Relaxed structures: La2Ni4GaSi3

One point defect at a time was put into La2Ni4GaSi3: Si vacancy (4-fold site); Ga-on-Ni antisite (site 2 of 3). The perfect cell has 30 atoms. Its lattice was held, and the atoms relaxed.

A neutral Si vacancy (4-fold site) in La2Ni4GaSi3 (P-4m2), 30-atom cell, relaxed in r2SCAN:
{"group": "C222", "cell": {"a": 5.802, "b": 17.407, "c": 9.717}, "sites": [["Ga", "2c", 0, 0.5, 0.5], ["Ga", "4h", 0, 0.1683, 0.5], ["La", "4k", 0.25, 0.25, 0.2427], ["La", "8l", 0.2451, 0.0825, 0.7464], ["Ni", "2a", 0, 0, 0], ["Ni", "2b", 0, 0.5, 0], ["Ni", "4g", 0, 0.1637, 0], ["Ni", "4g", 0, 0.3371, 0], ["Ni", "4k", 0.25, 0.25, 0.6383], ["Ni", "8l", 0.2323, 0.4098, 0.3655], ["Si", "4h", 0, 0.3267, 0.5], ["Si", "4k", 0.25, 0.25, 0.8854], ["Si", "8l", 0.2497, 0.4188, 0.1206]]}

A neutral Si vacancy (4-fold site) in La2Ni4GaSi3 (P-4m2), 30-atom cell, relaxed in PBEsol:
{"group": "C222", "cell": {"a": 5.76, "b": 17.281, "c": 9.625}, "sites": [["Ga", "2c", 0, 0.5, 0.5], ["Ga", "4h", 0, 0.1673, 0.5], ["La", "4k", 0.25, 0.25, 0.2437], ["La", "8l", 0.2458, 0.0825, 0.7474], ["Ni", "2a", 0, 0, 0], ["Ni", "2b", 0, 0.5, 0], ["Ni", "4g", 0, 0.1643, 0], ["Ni", "4g", 0, 0.3364, 0], ["Ni", "4k", 0.25, 0.25, 0.6377], ["Ni", "8l", 0.2348, 0.4109, 0.365], ["Si", "4h", 0, 0.3277, 0.5], ["Si", "4k", 0.25, 0.25, 0.8833], ["Si", "8l", 0.2499, 0.4186, 0.1212]]}

A neutral Ga-on-Ni antisite (site 2 of 3) in La2Ni4GaSi3 (P-4m2), 30-atom cell, relaxed in r2SCAN:
{"group": "C222", "cell": {"a": 5.802, "b": 17.407, "c": 9.717}, "sites": [["Ga", "2b", 0, 0.5, 0], ["Ga", "2c", 0, 0.5, 0.5], ["Ga", "4h", 0, 0.1686, 0.5], ["La", "4k", 0.25, 0.25, 0.2473], ["La", "8l", 0.2474, 0.4165, 0.7487], ["Ni", "2a", 0, 0, 0], ["Ni", "4g", 0, 0.1664, 0], ["Ni", "4g", 0, 0.3325, 0], ["Ni", "4k", 0.25, 0.25, 0.6323], ["Ni", "8l", 0.2485, 0.0841, 0.3734], ["Si", "2d", 0, 0, 0.5], ["Si", "4h", 0, 0.3321, 0.5], ["Si", "4k", 0.25, 0.25, 0.8804], ["Si", "8l", 0.2378, 0.0866, 0.1305]]}

A neutral Ga-on-Ni antisite (site 2 of 3) in La2Ni4GaSi3 (P-4m2), 30-atom cell, relaxed in PBEsol:
{"group": "C222", "cell": {"a": 5.76, "b": 17.281, "c": 9.625}, "sites": [["Ga", "2b", 0, 0.5, 0], ["Ga", "2c", 0, 0.5, 0.5], ["Ga", "4h", 0, 0.1686, 0.5], ["La", "4k", 0.25, 0.25, 0.2468], ["La", "8l", 0.247, 0.4165, 0.7491], ["Ni", "2a", 0, 0, 0], ["Ni", "4g", 0, 0.1665, 0], ["Ni", "4g", 0, 0.3331, 0], ["Ni", "4k", 0.25, 0.25, 0.6332], ["Ni", "8l", 0.2484, 0.0841, 0.3731], ["Si", "2d", 0, 0, 0.5], ["Si", "4h", 0, 0.3321, 0.5], ["Si", "4k", 0.25, 0.25, 0.879], ["Si", "8l", 0.2371, 0.0867, 0.1317]]}
